Relaxed structures: HfTiSn2C4

In HfTiSn2C4, every Hf atom was replaced by V, Zr or Ta. Each began in the structure of HfTiSn2C4, and the atoms and the lattice relaxed within its symmetry.

HfTiSn2C4 (P3m1), relaxed in optPBE-vdW (VASP):
{"group": "P3m1", "cell": {"a": 3.55, "c": 11.546}, "sites": [["C", "1a", 0, 0, 0.7616], ["C", "1b", "1/3", "2/3", 0.5014], ["C", "1b", "1/3", "2/3", 0.9862], ["C", "1c", "2/3", "1/3", 0.25], ["Hf", "1c", "2/3", "1/3", 0.4389], ["Sn", "1b", "1/3", "2/3", 0.181], ["Sn", "1b", "1/3", "2/3", 0.6949], ["Ti", "1a", 0, 0, 0.938]]}

HfTiSn2C4 (P3m1), relaxed in r2SCAN+rVV10 (our DFT code):
{"group": "P3m1", "cell": {"a": 3.514, "c": 11.401}, "sites": [["C", "1a", 0, 0, 0.7607], ["C", "1b", "1/3", "2/3", 0.5023], ["C", "1b", "1/3", "2/3", 0.9869], ["C", "1c", "2/3", "1/3", 0.2491], ["Hf", "1c", "2/3", "1/3", 0.439], ["Sn", "1b", "1/3", "2/3", 0.181], ["Sn", "1b", "1/3", "2/3", 0.6952], ["Ti", "1a", 0, 0, 0.9379]]}

HfTiSn2C4 (P3m1), relaxed in HSE12s (VASP):
{"group": "P3m1", "cell": {"a": 3.504, "c": 11.33}, "sites": [["C", "1a", 0, 0, 0.7605], ["C", "1b", "1/3", "2/3", 0.5027], ["C", "1b", "1/3", "2/3", 0.9863], ["C", "1c", "2/3", "1/3", 0.2485], ["Hf", "1c", "2/3", "1/3", 0.4391], ["Sn", "1b", "1/3", "2/3", 0.1813], ["Sn", "1b", "1/3", "2/3", 0.6961], ["Ti", "1a", 0, 0, 0.9374]]}

HfTiSn2C4 (P3m1), relaxed in LDA (SIESTA):
{"group": "P3m1", "cell": {"a": 3.491, "c": 11.355}, "sites": [["C", "1a", 0, 0, 0.7617], ["C", "1b", "1/3", "2/3", 0.5017], ["C", "1b", "1/3", "2/3", 0.9861], ["C", "1c", "2/3", "1/3", 0.2497], ["Hf", "1c", "2/3", "1/3", 0.4387], ["Sn", "1b", "1/3", "2/3", 0.1809], ["Sn", "1b", "1/3", "2/3", 0.695], ["Ti", "1a", 0, 0, 0.9382]]}

VTiSn2C4 (P3m1), relaxed in PBEsol (our DFT code):
{"group": "P3m1", "cell": {"a": 3.406, "c": 11.141}, "sites": [["C", "1a", 0, 0, 0.7577], ["C", "1b", "1/3", "2/3", 0.4831], ["C", "1b", "1/3", "2/3", 0.9925], ["C", "1c", "2/3", "1/3", 0.2674], ["Sn", "1b", "1/3", "2/3", 0.1881], ["Sn", "1b", "1/3", "2/3", 0.6858], ["Ti", "1a", 0, 0, 0.9392], ["V", "1c", "2/3", "1/3", 0.4382]]}

VTiSn2C4 (P3m1), relaxed in optPBE-vdW (VASP):
{"group": "P3m1", "cell": {"a": 3.452, "c": 11.314}, "sites": [["C", "1a", 0, 0, 0.7583], ["C", "1b", "1/3", "2/3", 0.4832], ["C", "1b", "1/3", "2/3", 0.992], ["C", "1c", "2/3", "1/3", 0.2672], ["Sn", "1b", "1/3", "2/3", 0.1883], ["Sn", "1b", "1/3", "2/3", 0.6863], ["Ti", "1a", 0, 0, 0.939], ["V", "1c", "2/3", "1/3", 0.4376]]}

VTiSn2C4 (P3m1), relaxed in r2SCAN+rVV10 (our DFT code):
{"group": "P3m1", "cell": {"a": 3.416, "c": 11.162}, "sites": [["C", "1a", 0, 0, 0.7572], ["C", "1b", "1/3", "2/3", 0.4842], ["C", "1b", "1/3", "2/3", 0.993], ["C", "1c", "2/3", "1/3", 0.2661], ["Sn", "1b", "1/3", "2/3", 0.1888], ["Sn", "1b", "1/3", "2/3", 0.686], ["Ti", "1a", 0, 0, 0.939], ["V", "1c", "2/3", "1/3", 0.4376]]}

VTiSn2C4 (P3m1), relaxed in HSE06 (our DFT code):
{"group": "P3m1", "cell": {"a": 3.409, "c": 11.12}, "sites": [["C", "1a", 0, 0, 0.7569], ["C", "1b", "1/3", "2/3", 0.484], ["C", "1b", "1/3", "2/3", 0.9928], ["C", "1c", "2/3", "1/3", 0.2659], ["Sn", "1b", "1/3", "2/3", 0.1897], ["Sn", "1b", "1/3", "2/3", 0.6864], ["Ti", "1a", 0, 0, 0.9391], ["V", "1c", "2/3", "1/3", 0.4372]]}

ZrTiSn2C4 (P3m1), relaxed in PBEsol (our DFT code):
{"group": "P3m1", "cell": {"a": 3.512, "c": 11.429}, "sites": [["C", "1a", 0, 0, 0.7618], ["C", "1b", "1/3", "2/3", 0.5045], ["C", "1b", "1/3", "2/3", 0.9855], ["C", "1c", "2/3", "1/3", 0.2471], ["Sn", "1b", "1/3", "2/3", 0.1795], ["Sn", "1b", "1/3", "2/3", 0.6969], ["Ti", "1a", 0, 0, 0.938], ["Zr", "1c", "2/3", "1/3", 0.4385]]}

ZrTiSn2C4 (P3m1), relaxed in optPBE-vdW (VASP):
{"group": "P3m1", "cell": {"a": 3.558, "c": 11.596}, "sites": [["C", "1a", 0, 0, 0.7621], ["C", "1b", "1/3", "2/3", 0.5037], ["C", "1b", "1/3", "2/3", 0.9853], ["C", "1c", "2/3", "1/3", 0.2481], ["Sn", "1b", "1/3", "2/3", 0.1797], ["Sn", "1b", "1/3", "2/3", 0.6964], ["Ti", "1a", 0, 0, 0.9379], ["Zr", "1c", "2/3", "1/3", 0.4387]]}

ZrTiSn2C4 (P3m1), relaxed in r2SCAN+rVV10 (our DFT code):
{"group": "P3m1", "cell": {"a": 3.523, "c": 11.453}, "sites": [["C", "1a", 0, 0, 0.7613], ["C", "1b", "1/3", "2/3", 0.5049], ["C", "1b", "1/3", "2/3", 0.9859], ["C", "1c", "2/3", "1/3", 0.2469], ["Sn", "1b", "1/3", "2/3", 0.1795], ["Sn", "1b", "1/3", "2/3", 0.6969], ["Ti", "1a", 0, 0, 0.9378], ["Zr", "1c", "2/3", "1/3", 0.4388]]}

ZrTiSn2C4 (P3m1), relaxed in HSE06 (our DFT code):
{"group": "P3m1", "cell": {"a": 3.52, "c": 11.418}, "sites": [["C", "1a", 0, 0, 0.7612], ["C", "1b", "1/3", "2/3", 0.5049], ["C", "1b", "1/3", "2/3", 0.9856], ["C", "1c", "2/3", "1/3", 0.2468], ["Sn", "1b", "1/3", "2/3", 0.1798], ["Sn", "1b", "1/3", "2/3", 0.6973], ["Ti", "1a", 0, 0, 0.9375], ["Zr", "1c", "2/3", "1/3", 0.4389]]}

ZrTiSn2C4 (P3m1), relaxed in HSE12s (VASP):
{"group": "P3m1", "cell": {"a": 3.514, "c": 11.38}, "sites": [["C", "1a", 0, 0, 0.7611], ["C", "1b", "1/3", "2/3", 0.5052], ["C", "1b", "1/3", "2/3", 0.9854], ["C", "1c", "2/3", "1/3", 0.2464], ["Sn", "1b", "1/3", "2/3", 0.1798], ["Sn", "1b", "1/3", "2/3", 0.6977], ["Ti", "1a", 0, 0, 0.9373], ["Zr", "1c", "2/3", "1/3", 0.4391]]}

TaTiSn2C4 (P3m1), relaxed in PBEsol (our DFT code):
{"group": "P3m1", "cell": {"a": 3.452, "c": 11.371}, "sites": [["C", "1a", 0, 0, 0.7603], ["C", "1b", "1/3", "2/3", 0.4945], ["C", "1b", "1/3", "2/3", 0.9876], ["C", "1c", "2/3", "1/3", 0.2571], ["Sn", "1b", "1/3", "2/3", 0.1804], ["Sn", "1b", "1/3", "2/3", 0.6949], ["Ta", "1c", "2/3", "1/3", 0.4373], ["Ti", "1a", 0, 0, 0.9398]]}

TaTiSn2C4 (P3m1), relaxed in optPBE-vdW (VASP):
{"group": "P3m1", "cell": {"a": 3.496, "c": 11.55}, "sites": [["C", "1a", 0, 0, 0.7609], ["C", "1b", "1/3", "2/3", 0.4936], ["C", "1b", "1/3", "2/3", 0.9874], ["C", "1c", "2/3", "1/3", 0.2579], ["Sn", "1b", "1/3", "2/3", 0.1807], ["Sn", "1b", "1/3", "2/3", 0.6949], ["Ta", "1c", "2/3", "1/3", 0.437], ["Ti", "1a", 0, 0, 0.9397]]}

TaTiSn2C4 (P3m1), relaxed in r2SCAN+rVV10 (our DFT code):
{"group": "P3m1", "cell": {"a": 3.46, "c": 11.387}, "sites": [["C", "1a", 0, 0, 0.7596], ["C", "1b", "1/3", "2/3", 0.4949], ["C", "1b", "1/3", "2/3", 0.9883], ["C", "1c", "2/3", "1/3", 0.2568], ["Sn", "1b", "1/3", "2/3", 0.1809], ["Sn", "1b", "1/3", "2/3", 0.6946], ["Ta", "1c", "2/3", "1/3", 0.4373], ["Ti", "1a", 0, 0, 0.9396]]}

TaTiSn2C4 (P3m1), relaxed in HSE06 (our DFT code):
{"group": "P3m1", "cell": {"a": 3.457, "c": 11.362}, "sites": [["C", "1a", 0, 0, 0.7597], ["C", "1b", "1/3", "2/3", 0.4957], ["C", "1b", "1/3", "2/3", 0.9877], ["C", "1c", "2/3", "1/3", 0.2558], ["Sn", "1b", "1/3", "2/3", 0.1813], ["Sn", "1b", "1/3", "2/3", 0.6953], ["Ta", "1c", "2/3", "1/3", 0.4372], ["Ti", "1a", 0, 0, 0.9394]]}

TaTiSn2C4 (P3m1), relaxed in LDA (SIESTA):
{"group": "P3m1", "cell": {"a": 3.44, "c": 11.34}, "sites": [["C", "1a", 0, 0, 0.7608], ["C", "1b", "1/3", "2/3", 0.494], ["C", "1b", "1/3", "2/3", 0.9873], ["C", "1c", "2/3", "1/3", 0.2577], ["Sn", "1b", "1/3", "2/3", 0.1805], ["Sn", "1b", "1/3", "2/3", 0.6946], ["Ta", "1c", "2/3", "1/3", 0.4374], ["Ti", "1a", 0, 0, 0.9398]]}

VTiSn2C4 (P3m1), held on the lattice of HfTiSn2C4, relaxed in r2SCAN (our DFT code):
{"group": "P3m1", "cell": {"a": 3.521, "c": 11.428}, "sites": [["C", "1a", 0, 0, 0.7577], ["C", "1b", "1/3", "2/3", 0.4829], ["C", "1b", "1/3", "2/3", 0.9922], ["C", "1c", "2/3", "1/3", 0.266], ["Sn", "1b", "1/3", "2/3", 0.19], ["Sn", "1b", "1/3", "2/3", 0.6877], ["Ti", "1a", 0, 0, 0.9392], ["V", "1c", "2/3", "1/3", 0.4363]]}

VTiSn2C4 (P3m1), held on the lattice of HfTiSn2C4, relaxed in PBEsol (our DFT code):
{"group": "P3m1", "cell": {"a": 3.505, "c": 11.384}, "sites": [["C", "1a", 0, 0, 0.7582], ["C", "1b", "1/3", "2/3", 0.4817], ["C", "1b", "1/3", "2/3", 0.9917], ["C", "1c", "2/3", "1/3", 0.2673], ["Sn", "1b", "1/3", "2/3", 0.1892], ["Sn", "1b", "1/3", "2/3", 0.6875], ["Ti", "1a", 0, 0, 0.9394], ["V", "1c", "2/3", "1/3", 0.4369]]}

VTiSn2C4 (P3m1), held on the lattice of HfTiSn2C4, relaxed in optPBE-vdW (VASP):
{"group": "P3m1", "cell": {"a": 3.55, "c": 11.545}, "sites": [["C", "1a", 0, 0, 0.7592], ["C", "1b", "1/3", "2/3", 0.4816], ["C", "1b", "1/3", "2/3", 0.9908], ["C", "1c", "2/3", "1/3", 0.2675], ["Sn", "1b", "1/3", "2/3", 0.1893], ["Sn", "1b", "1/3", "2/3", 0.6881], ["Ti", "1a", 0, 0, 0.9392], ["V", "1c", "2/3", "1/3", 0.4364]]}

VTiSn2C4 (P3m1), held on the lattice of HfTiSn2C4, relaxed in r2SCAN+rVV10 (our DFT code):
{"group": "P3m1", "cell": {"a": 3.514, "c": 11.402}, "sites": [["C", "1a", 0, 0, 0.7576], ["C", "1b", "1/3", "2/3", 0.4831], ["C", "1b", "1/3", "2/3", 0.9922], ["C", "1c", "2/3", "1/3", 0.266], ["Sn", "1b", "1/3", "2/3", 0.1898], ["Sn", "1b", "1/3", "2/3", 0.6875], ["Ti", "1a", 0, 0, 0.9392], ["V", "1c", "2/3", "1/3", 0.4365]]}

VTiSn2C4 (P3m1), held on the lattice of HfTiSn2C4, relaxed in HSE06 (our DFT code):
{"group": "P3m1", "cell": {"a": 3.515, "c": 11.385}, "sites": [["C", "1a", 0, 0, 0.7573], ["C", "1b", "1/3", "2/3", 0.483], ["C", "1b", "1/3", "2/3", 0.9918], ["C", "1c", "2/3", "1/3", 0.2657], ["Sn", "1b", "1/3", "2/3", 0.191], ["Sn", "1b", "1/3", "2/3", 0.688], ["Ti", "1a", 0, 0, 0.9393], ["V", "1c", "2/3", "1/3", 0.4359]]}
